MgHfPtZn (P-42m)

MgHfPtZn was modelled from MgHfPtZn (F-43m) by rearranging the Zn and Pt atoms into a pattern of space group P-42m.

Method
The geometry is from r2SCAN (our DFT code, 500 eV cutoff) under symmetry constraints. Single-point runs followed with the hybrid HSE06 (our DFT code). Values from PBEsol (our DFT code) and the machine-learned potential PET-OMat-S follow a separate relaxation.

Computing times, on virtual CPUs of a shared AMD EPYC server
Method | k-points | One run
r2SCAN (our DFT code) | 5×5×5 | 2.2 min on 1 CPU
r2SCAN (GPAW) | 5×5×5 | not given
PBEsol (our DFT code) | 5×5×5 | 77 s on 1 CPU
TM (VASP) | 5×5×5 | not given
r2SCAN+SOC (our DFT code) | 5×5×5 | 85 s on 4 CPUs
HSE06 (our DFT code) | 5×5×5 | 70 s on 12 CPUs
HSE12s (our DFT code) | 5×5×5 | 2.1 min on 12 CPUs
PET-OMat-S | n/a | under 1 s on 1 CPU
One run is the wall time to compute the 16-atom cell from scratch, at fixed geometry with those k-points, plus any analysis of its bands, orbitals and charges, which differs between methods.

HSE06 tends to make a metal's bands too wide and its moments too large, so a GGA is often nearer to measurement. The density of states is a broadened average over interpolated bands, and can be 20% or more from the value at the Fermi level itself.

Structure
data_MgHfPtZn
_symmetry_space_group_name_H-M 'P-42m'
_symmetry_Int_Tables_number 111
_cell_length_a 6.486
_cell_length_b 6.486
_cell_length_c 6.461
_cell_angle_alpha 90
_cell_angle_beta 90
_cell_angle_gamma 90
loop_
_atom_site_label
_atom_site_fract_x
_atom_site_fract_y
_atom_site_fract_z
Mg1 0.2499 0.2499 0.2477
Zn1 0.5 0.5 0.5
Zn2 0 0.5 0
Pt1 0 0 0.5
Hf1 0.2501 0.2501 0.7456
Zn3 0 0 0
Pt2 0 0.5 0.5
Pt3 0.5 0.5 0

Properties
Property | Method and value
Formation energy (eV/atom) | r2SCAN gives −0.653, PBEsol gives −0.599, PET-OMat-S gives −0.619
Volume per atom (Å³) | r2SCAN gives 16.99, PBEsol gives 16.75, PET-OMat-S gives 17.30
Bulk modulus (GPa) | PBEsol gives 130, PET-OMat-S gives 119
Density of states within 0.4 eV of E_F (states/eV per atom) | r2SCAN gives 0.36, HSE06 gives 0.30, PBEsol gives 0.39

It has no band gap in r2SCAN. It has none in HSE06 or HSE12s either.

Stability
At 0 K, PBEsol finds no imaginary vibration at the zone centre. In r2SCAN another ordering, of space group F-43m, lies 24 meV/atom lower.